Relaxed structures: TaPtGa

In TaPtGa, every Ga atom was replaced by Al, In or Tl. Each began in the structure of TaPtGa, and the atoms and the lattice relaxed within its symmetry.

TaPtGa (F-43m), relaxed in MS2 (GPAW):
{"group": "F-43m", "cell": {"a": 5.99}, "sites": [["Ga", "4b", 0, 0, 0.5], ["Pt", "4c", 0.25, 0.25, 0.25], ["Ta", "4a", 0, 0, 0]]}

TaPtAl (F-43m), relaxed in MS2 (GPAW):
{"group": "F-43m", "cell": {"a": 6.01}, "sites": [["Al", "4b", 0, 0, 0.5], ["Pt", "4c", 0.25, 0.25, 0.25], ["Ta", "4a", 0, 0, 0]]}

TaPtIn (F-43m), relaxed in LDA (ABINIT):
{"group": "F-43m", "cell": {"a": 6.139}, "sites": [["In", "4b", 0, 0, 0.5], ["Pt", "4c", 0.25, 0.25, 0.25], ["Ta", "4a", 0, 0, 0]]}

TaPtIn (F-43m), relaxed in MS2 (GPAW):
{"group": "F-43m", "cell": {"a": 6.184}, "sites": [["In", "4b", 0, 0, 0.5], ["Pt", "4c", 0.25, 0.25, 0.25], ["Ta", "4a", 0, 0, 0]]}

TaPtTl (F-43m), relaxed in PBEsol (Quantum ESPRESSO):
{"group": "F-43m", "cell": {"a": 6.245}, "sites": [["Pt", "4c", 0.25, 0.25, 0.25], ["Ta", "4a", 0, 0, 0], ["Tl", "4b", 0, 0, 0.5]]}

TaPtTl (F-43m), relaxed in LDA (ABINIT):
{"group": "F-43m", "cell": {"a": 6.192}, "sites": [["Pt", "4c", 0.25, 0.25, 0.25], ["Ta", "4a", 0, 0, 0], ["Tl", "4b", 0, 0, 0.5]]}

TaPtTl (F-43m), relaxed in MS2 (GPAW):
{"group": "F-43m", "cell": {"a": 6.227}, "sites": [["Pt", "4c", 0.25, 0.25, 0.25], ["Ta", "4a", 0, 0, 0], ["Tl", "4b", 0, 0, 0.5]]}

TaPtAl (F-43m), held on the lattice of TaPtGa, relaxed in r2SCAN (VASP):
{"group": "F-43m", "cell": {"a": 6.02}, "sites": [["Al", "4b", 0, 0, 0.5], ["Pt", "4c", 0.25, 0.25, 0.25], ["Ta", "4a", 0, 0, 0]]}

TaPtAl (F-43m), held on the lattice of TaPtGa, relaxed in PBEsol (Quantum ESPRESSO):
{"group": "F-43m", "cell": {"a": 5.993}, "sites": [["Al", "4b", 0, 0, 0.5], ["Pt", "4c", 0.25, 0.25, 0.25], ["Ta", "4a", 0, 0, 0]]}

TaPtAl (F-43m), held on the lattice of TaPtGa, relaxed in LDA (ABINIT):
{"group": "F-43m", "cell": {"a": 5.943}, "sites": [["Al", "4b", 0, 0, 0.5], ["Pt", "4c", 0.25, 0.25, 0.25], ["Ta", "4a", 0, 0, 0]]}

TaPtAl (F-43m), held on the lattice of TaPtGa, relaxed in MS2 (GPAW):
{"group": "F-43m", "cell": {"a": 5.99}, "sites": [["Al", "4b", 0, 0, 0.5], ["Pt", "4c", 0.25, 0.25, 0.25], ["Ta", "4a", 0, 0, 0]]}
